MnHgSSe (R3m)

MnHgSSe was modelled from CdHgSSe (R3m; itself made from CdS by substitution) by replacing Cd by Mn.

Method
Structure relaxed by LDA in the program VASP. Relaxed separately: the machine-learned potential PET-OMat-S.

Computing times, on virtual CPUs of a shared server
Method | k-points | One run
LDA (VASP) | 11×11×11 | 3.8 min on 4 CPUs
PET-OMat-S | n/a | under 1 s on 1 CPU
One run is the wall time to compute the 4-atom cell from scratch, at fixed geometry with those k-points, plus any analysis of its bands, orbitals and charges, which differs between methods.

The density of states is a broadened average over interpolated bands, and can be 20% or more from the value at the Fermi level itself. The formation energy's elemental references include antiferromagnetic fcc Mn and the S8 molecule. The Fermi velocity is from interpolated bands, which at times puts it 10 to 20% too low. Bulk MnHgSSe was computed with parallel spins. At its relaxed geometry under LDA, one antiparallel start ends about 190 meV per magnetic atom lower, so the moment, gap and stability given are not the ground state's.

Properties
Property | LDA | PET-OMat-S
Formation energy (eV/atom) | −0.106 | −0.295
Spin moment per atom (μB) | 1.20 | n/a
Volume per atom (Å³) | 23.80 | 26.32
Bulk modulus (GPa) | n/a | 48
Density of states at E_F (states/eV per atom) | 0.38 | n/a
Mean Fermi velocity (10⁵ m/s) | 2.5 | n/a

It has no band gap in LDA. Local-orbital PW91 in the program SIESTA disagrees on the density of states at E_F, giving 0.03 states/eV per atom.

Stability
At 0 K, PET-OMat-S finds no imaginary vibration in a supercell of 16 atoms.

Structure
The crystal is trigonal (R3m). Its primitive cell in POSCAR format:
MnHgSSe
1.0
4.0789 0 0
-2.0394 -3.5324 0
0 2.3549 -6.6078
S Se Mn Hg
1 1 1 1
Direct
0.8822 0.7644 0.6466
0.369 0.738 0.107
0.9975 0.995 0.9925
0.5013 0.0026 0.5039